Relaxed structures: Ba3Au2In7

The amount of Ga in Ba3Au2In7 was varied, by putting it in place of one Au atom in cells of 36 and 24 atoms. In each cell the atoms and the lattice relaxed.

Ba3Au2In7 (R-3m), relaxed in PBEsol:
{"group": "R-3m", "cell": {"a": 6.254, "c": 28.946}, "sites": [["Au", "6c", 0, 0, 0.3362], ["Ba", "3a", 0, 0, 0], ["Ba", "6c", 0, 0, 0.1437], ["In", "3b", 0, 0, 0.5], ["In", "18h", 0.0078, 0.5039, 0.9229]]}

Ga substituting for Au in Ba3Au2In7 (R-3m), 16.7% Ga, relaxed in r2SCAN:
36
Lattice="3.1845 1.8386 9.6866 -9.5631 -5.5212 0.0042 9.5671 -5.5283 -0.0021" pbc="T T T"
Ba -3.189 -5.521 0.006
Ba 3.192 -5.525 0.001
Ba 0.001 -0.003 0.004
Ga 0.007 -7.364 0.1
Au -3.179 -1.842 0.101
Au 3.191 -1.835 0.098
In -1.637 -8.313 2.231
In 1.647 -8.312 2.233
In -6.362 -5.477 2.231
In 0.006 -5.47 2.233
In 6.368 -5.48 2.22
In -4.819 -2.791 2.22
In -1.548 -2.774 2.229
In 1.55 -2.78 2.218
In 4.819 -2.797 2.22
Ba -3.175 -5.528 4.147
Ba 9.569 -5.516 4.142
Ba 3.18 -5.532 4.156
In -0.007 -7.372 4.843
In -3.181 -1.843 4.828
In 3.19 -1.836 4.826
Ba -6.372 -3.687 5.548
Ba -0.002 -3.678 5.546
Ba 6.368 -3.691 5.543
In 4.751 -6.436 7.447
In 3.182 -3.719 7.447
In -1.64 -6.42 7.473
In 1.623 -6.431 7.453
In -3.19 -3.735 7.467
In 9.564 -3.741 7.469
In -1.552 -0.899 7.474
In 1.547 -0.898 7.465
In 4.822 -0.897 7.472
Au -0.025 -7.383 9.594
Au -3.177 -1.859 9.594
Au 3.178 -1.824 9.592

Ga substituting for Au in Ba3Au2In7 (R-3m), 16.7% Ga, relaxed in PBEsol:
36
Lattice="3.14 1.8129 9.5841 -9.4268 -5.4426 0.003 9.4294 -5.447 -0.0015" pbc="T T T"
Ba -3.148 -5.44 0.003
Ba 3.15 -5.442 0
Ba 0 -0.008 0.002
Ga 0.009 -7.255 0.077
Au -3.134 -1.816 0.089
Au 3.146 -1.807 0.088
In -1.609 -8.19 2.229
In 1.616 -8.189 2.235
In -6.271 -5.4 2.221
In 0.004 -5.397 2.235
In 6.277 -5.402 2.214
In -4.748 -2.75 2.211
In 4.749 -2.754 2.214
In -1.526 -2.733 2.22
In 1.53 -2.738 2.21
Ba 3.134 -5.451 4.117
Ba -3.131 -5.447 4.113
Ba 9.432 -5.436 4.11
In -0.01 -7.266 4.8
In -3.134 -1.818 4.779
In 3.144 -1.806 4.778
Ba -6.281 -3.636 5.482
Ba -0.004 -3.623 5.48
Ba 6.277 -3.637 5.478
In 1.598 -6.338 7.346
In 4.685 -6.344 7.334
In 3.137 -3.662 7.334
In -1.616 -6.331 7.379
In -3.142 -3.675 7.373
In 9.424 -3.682 7.376
In -1.532 -0.891 7.381
In 1.531 -0.885 7.372
In 4.748 -0.883 7.379
Au -0.006 -7.264 9.503
Au 6.276 -7.265 9.502
Au 3.135 -1.824 9.502

Ga substituting for Au in Ba3Au2In7 (R-3m), 25% Ga, relaxed in r2SCAN:
24
Lattice="3.1977 -5.5385 0 -6.3953 0 0 3.1977 1.8462 -19.2918" pbc="T T T"
Ba -3.198 1.846 -19.287
Ga 0 0 -19.186
In 3.198 -3.644 -17.079
In -1.64 -0.947 -17.079
In 1.64 -0.947 -17.079
Ba 0 -3.692 -15.196
In 0 0 -14.444
Ba 3.198 -1.846 -13.769
In 0 -1.902 -11.857
In -1.647 0.951 -11.857
In 1.647 0.951 -11.857
Au 0 0 -9.75
Ba -3.198 -1.846 -9.637
Au 0 -3.692 -9.542
In -1.646 -4.643 -7.434
In 1.646 -4.643 -7.434
In 0 -1.791 -7.434
Ba -3.198 -1.846 -5.487
In 0 -3.692 -4.881
Ba 0 0 -4.113
In -1.631 -2.751 -2.218
In 1.631 -2.751 -2.218
In -3.198 -0.037 -2.218
Au 0 -3.692 -0.093

Ga substituting for Au in Ba3Au2In7 (R-3m), 25% Ga, relaxed in PBEsol:
24
Lattice="3.1505 -5.4569 0 -6.3011 0 0 3.1505 1.819 -19.0959" pbc="T T T"
Ga 0 0 -19.012
In 3.151 -3.594 -16.885
In -1.613 -0.931 -16.885
In 1.613 -0.931 -16.885
Ba 0 -3.638 -15.038
In 0 0 -14.299
Ba 3.151 -1.819 -13.631
In 0 -1.869 -11.754
In -1.619 0.935 -11.754
In 1.619 0.935 -11.754
Au 0 0 -9.636
Au 0 -3.638 -9.456
Ba -3.151 -1.819 -9.539
In -1.617 -4.572 -7.337
In 1.617 -4.572 -7.337
In 0 -1.77 -7.337
Ba -3.151 -1.819 -5.424
In 0 -3.638 -4.815
Ba 0 0 -4.081
In -1.603 -2.712 -2.221
In 1.603 -2.712 -2.221
In -3.151 -0.032 -2.221
Au 0 -3.638 -0.084
Ba 0 0 0.002
